KNa3Ag8S6 (Cm)

KNa3Ag8S6 was modelled from K2Ag4S3 (C2/m) by replacing 75% of the K by Na in an ordered pattern.

Method
We optimised the atoms and lattice with plane-wave r2SCAN in VASP, keeping the symmetry. For comparison we relaxed it with PBEsol (VASP) and the machine-learned potential PET-OMAD-S.

Computing times, on virtual CPUs of a shared Intel Xeon server
Method | k-points | One run
r2SCAN (VASP) | 5×5×2 | not given
r2SCAN (GPAW) | 5×5×2 | 21 min on 8 CPUs
PBEsol (VASP) | 5×5×2 | not given
rSCAN (VASP) | 5×5×2 | not given
PET-OMAD-S | n/a | under 1 s on 1 CPU
One run is the wall time to compute the 18-atom cell from scratch, at fixed geometry with those k-points, plus any analysis of its bands, orbitals and charges, which differs between methods.

The formation energy's elemental references include the S8 molecule.

Properties
Property | r2SCAN | PBEsol | PET-OMAD-S
Band gap (eV) | 0.12 | 0.00 | n/a
Formation energy (eV/atom) | −0.544 | −0.436 | −0.438
Volume per atom (Å³) | 20.95 | 20.26 | 20.24
Bulk modulus (GPa) | n/a | n/a | 40

The r2SCAN gap is so narrow that the bands may be crossed or inverted.

Stability
At 0 K, PET-OMAD-S finds no imaginary vibration in a supercell of 36 atoms. Its r2SCAN energy of mixing from K2Ag4S3 and Na2Ag4S3 in the C2/m structure is +5 meV/atom.

Structure
Monoclinic, Cm (No. 8), with a = 16.959 Å, b = 4.183 Å, c = 11.216 Å, β = 108.6°
S 2a (0.4620, 0, 0.7243), 2a (0.8393, 0, 0.9626), 2a (0.1573, 0, 0.0322), 2a (0.8308, 0, 0.3745), 2a (0.5344, 0, 0.2745), 2a (0.1776, 0, 0.6343)
K 2a (0.1877, 0, 0.3404)
Na 2a (0.8142, 0, 0.6644), 2a (0.3312, 0, 0.1528), 2a (0.6687, 0, 0.8465)
Ag 2a (0.4037, 0, 0.4859), 2a (0.6010, 0, 0.5185), 2a (0.3986, 0, 0.9084), 2a (0.0291, 0, 0.6365), 2a (0.9762, 0, 0.3664), 2a (0.0135, 0, 0.8808), 2a (0.9817, 0, 0.1161), 2a (0.5932, 0, 0.0807)